Relaxed structures: TaSnSe4

In TaSnSe4, one Se atom in 16 (next to 3 Sn) was replaced by As or I. All runs used one cell of 24 atoms, in which the atoms and the lattice relaxed.

As substituting for Se (next to 3 Sn) in TaSnSe4 (P-3m1), 1 in 16, relaxed in PBE+D3(BJ) (GPAW):
{"group": "P3m1", "cell": {"a": 7.248, "c": 12.188}, "sites": [["As", "1a", 0, 0, 0.1414], ["Se", "1a", 0, 0, 0.6303], ["Se", "1b", "1/3", "2/3", 0.3688], ["Se", "1b", "1/3", "2/3", 0.8688], ["Se", "3d", 0.0004, 0.5002, 0.1378], ["Se", "3d", 0.3323, 0.1662, 0.3688], ["Se", "3d", 0.3383, 0.1691, 0.8603], ["Se", "3d", 0.5002, 0.0004, 0.6301], ["Sn", "1c", "2/3", "1/3", 0.0007], ["Sn", "3d", 0.1628, 0.3255, 0.0003], ["Ta", "1c", "2/3", "1/3", 0.4993], ["Ta", "3d", 0.1668, 0.3335, 0.4996]]}

I substituting for Se (next to 3 Sn) in TaSnSe4 (P-3m1), 1 in 16, relaxed in PBE+D3(BJ) (GPAW):
{"group": "P3m1", "cell": {"a": 7.327, "c": 12.446}, "sites": [["I", "1a", 0, 0, 0.1553], ["Se", "1a", 0, 0, 0.6302], ["Se", "1b", "1/3", "2/3", 0.3771], ["Se", "1b", "1/3", "2/3", 0.8526], ["Se", "3d", 0.0003, 0.5002, 0.6311], ["Se", "3d", 0.0032, 0.5016, 0.1279], ["Se", "3d", 0.3345, 0.1672, 0.8626], ["Se", "3d", 0.3358, 0.1679, 0.3788], ["Sn", "1c", "2/3", "1/3", 0.9985], ["Sn", "3d", 0.1724, 0.3449, 0.9888], ["Ta", "1c", "2/3", "1/3", 0.506], ["Ta", "3d", 0.1671, 0.3341, 0.5043]]}
